Relaxed structures: InSb

A uniaxial stress strained InSb along [111]. Positive strain is tensile. The atoms and the rest of the lattice relaxed, so that the only stress is the imposed one.

InSb (F-43m), -1% uniaxial strain along [111], relaxed in r2SCAN:
{"group": "R3m", "cell": {"a": 4.648, "c": 11.241}, "sites": [["In", "3a", 0, 0, 0.0007], ["Sb", "3a", 0, 0, 0.7493]]}

InSb (F-43m), -0.5% uniaxial strain along [111], relaxed in r2SCAN:
{"group": "R3m", "cell": {"a": 4.642, "c": 11.298}, "sites": [["In", "3a", 0, 0, 0.9996], ["Sb", "3a", 0, 0, 0.2504]]}

InSb (F-43m), +0.5% uniaxial strain along [111], relaxed in r2SCAN:
{"group": "R3m", "cell": {"a": 4.631, "c": 11.411}, "sites": [["In", "3a", 0, 0, 0.9997], ["Sb", "3a", 0, 0, 0.7503]]}

InSb (F-43m), +1% uniaxial strain along [111], relaxed in r2SCAN:
{"group": "R3m", "cell": {"a": 4.626, "c": 11.468}, "sites": [["In", "3a", 0, 0, 0.9994], ["Sb", "3a", 0, 0, 0.7506]]}

InSb (F-43m), +1% uniaxial strain along [111], other dimensions held, relaxed in r2SCAN:
{"group": "R3m", "cell": {"a": 4.636, "c": 11.468}, "sites": [["In", "3a", 0, 0, 0.0005], ["Sb", "3a", 0, 0, 0.2495]]}
